Crystal record: SrPd2AsSb (I4mm)

The starting structure is that of SrPd2As2 (I4/mmm), with 1/2 of the As replaced by Sb in one ordered arrangement.

VASP relaxed the cell in PBE, with PBE PAW potentials (As, Sr_sv, Pd, Sb), a 450 eV cutoff, Gaussian smearing of 0.1 eV. A copy was also relaxed with the machine-learned potential MACE-MPA-0.

Computing times, on virtual CPUs of a shared server
Method | k-points | One run
PBE (VASP) | 9×9×9 | 68 s on 1 CPU
r2SCAN (VASP) | 9×9×9 | 5 min on 1 CPU
MACE-MPA-0 | n/a | under 1 s on 1 CPU
One run is the wall time to compute the 5-atom cell from scratch, at fixed geometry with those k-points, plus any analysis of its bands, orbitals and charges, which differs between methods.

A machine-learned potential finds that this structure, once disturbed, distorts and gains at least 9 meV per atom. The density of states is a broadened average over interpolated bands, and can be 20% or more from the value at the Fermi level itself.

The crystal is tetragonal (I4mm). Its primitive cell in JSON:
{"lattice_angstrom": [[-4.5649, 0.0, 0.0], [0.0, 4.5649, 0.0], [2.2825, -2.2825, -5.3652]], "species": ["As", "Sr", "Pd", "Pd", "Sb"], "fractional": [[0.6338, 0.6338, 0.2675], [0.0044, 0.0044, 0.0087], [0.7435, 0.2435, 0.4869], [0.2435, 0.7435, 0.4869], [0.375, 0.375, 0.7499]]}

Method | Formation energy (eV/atom) | Volume per atom (Å³) | Density of states within 0.4 eV of E_F (states/eV per atom)
PBE | −0.747 | 22.36 | 0.42
MACE-MPA-0 | −0.758 | 22.27 | n/a

It has no band gap in PBE.

At 0 K, MACE-MPA-0 finds it unstable, with imaginary vibration at the zone centre (down to 26i cm⁻¹).